Relaxed structures: Al4PAs3

A uniaxial stress strained Al4PAs3 along [001]. Positive strain is tensile. The atoms and the rest of the lattice relaxed, so that the only stress is the imposed one.

Al4PAs3 (P-43m), -2% uniaxial strain along [001], relaxed in PBEsol (VASP):
{"group": "P-42m", "cell": {"a": 5.666, "c": 5.515}, "sites": [["Al", "4n", 0.2456, 0.2456, 0.2454], ["As", "1d", 0.5, 0.5, 0], ["As", "2f", 0, 0.5, 0.5], ["P", "1a", 0, 0, 0]]}

Al4PAs3 (P-43m), -2% uniaxial strain along [001], relaxed in r2SCAN (GPAW):
{"group": "P-42m", "cell": {"a": 5.669, "c": 5.519}, "sites": [["Al", "4n", 0.2459, 0.2459, 0.2457], ["As", "1d", 0.5, 0.5, 0], ["As", "2f", 0, 0.5, 0.5], ["P", "1a", 0, 0, 0]]}

Al4PAs3 (P-43m), -1% uniaxial strain along [001], relaxed in PBEsol (VASP):
{"group": "P-42m", "cell": {"a": 5.646, "c": 5.571}, "sites": [["Al", "4n", 0.2456, 0.2456, 0.2455], ["As", "1d", 0.5, 0.5, 0], ["As", "2f", 0, 0.5, 0.5], ["P", "1a", 0, 0, 0]]}

Al4PAs3 (P-43m), -1% uniaxial strain along [001], relaxed in r2SCAN (GPAW):
{"group": "P-42m", "cell": {"a": 5.65, "c": 5.575}, "sites": [["Al", "4n", 0.2459, 0.2459, 0.2458], ["As", "1d", 0.5, 0.5, 0], ["As", "2f", 0, 0.5, 0.5], ["P", "1a", 0, 0, 0]]}

Al4PAs3 (P-43m), +1% uniaxial strain along [001], relaxed in PBEsol (VASP):
{"group": "P-42m", "cell": {"a": 5.608, "c": 5.684}, "sites": [["Al", "4n", 0.2455, 0.2455, 0.2456], ["As", "1d", 0.5, 0.5, 0], ["As", "2f", 0, 0.5, 0.5], ["P", "1a", 0, 0, 0]]}

Al4PAs3 (P-43m), +1% uniaxial strain along [001], relaxed in r2SCAN (GPAW):
{"group": "P-42m", "cell": {"a": 5.614, "c": 5.688}, "sites": [["Al", "4n", 0.2458, 0.2458, 0.2459], ["As", "1d", 0.5, 0.5, 0], ["As", "2f", 0, 0.5, 0.5], ["P", "1a", 0, 0, 0]]}

Al4PAs3 (P-43m), +2% uniaxial strain along [001], relaxed in PBEsol (VASP):
{"group": "P-42m", "cell": {"a": 5.59, "c": 5.74}, "sites": [["Al", "4n", 0.2455, 0.2455, 0.2457], ["As", "1d", 0.5, 0.5, 0], ["As", "2f", 0, 0.5, 0.5], ["P", "1a", 0, 0, 0]]}

Al4PAs3 (P-43m), +2% uniaxial strain along [001], relaxed in r2SCAN (GPAW):
{"group": "P-42m", "cell": {"a": 5.596, "c": 5.744}, "sites": [["Al", "4n", 0.2458, 0.2458, 0.2459], ["As", "1d", 0.5, 0.5, 0], ["As", "2f", 0, 0.5, 0.5], ["P", "1a", 0, 0, 0]]}

Al4PAs3 (P-43m), +2% uniaxial strain along [001], other dimensions held, relaxed in PBEsol (VASP):
{"group": "P-42m", "cell": {"a": 5.627, "c": 5.74}, "sites": [["Al", "4n", 0.2455, 0.2455, 0.2456], ["As", "1d", 0.5, 0.5, 0], ["As", "2f", 0, 0.5, 0.5], ["P", "1a", 0, 0, 0]]}

Al4PAs3 (P-43m), +2% uniaxial strain along [001], other dimensions held, relaxed in r2SCAN (GPAW):
{"group": "P-42m", "cell": {"a": 5.632, "c": 5.744}, "sites": [["Al", "4n", 0.2459, 0.2459, 0.2459], ["As", "1d", 0.5, 0.5, 0], ["As", "2f", 0, 0.5, 0.5], ["P", "1a", 0, 0, 0]]}
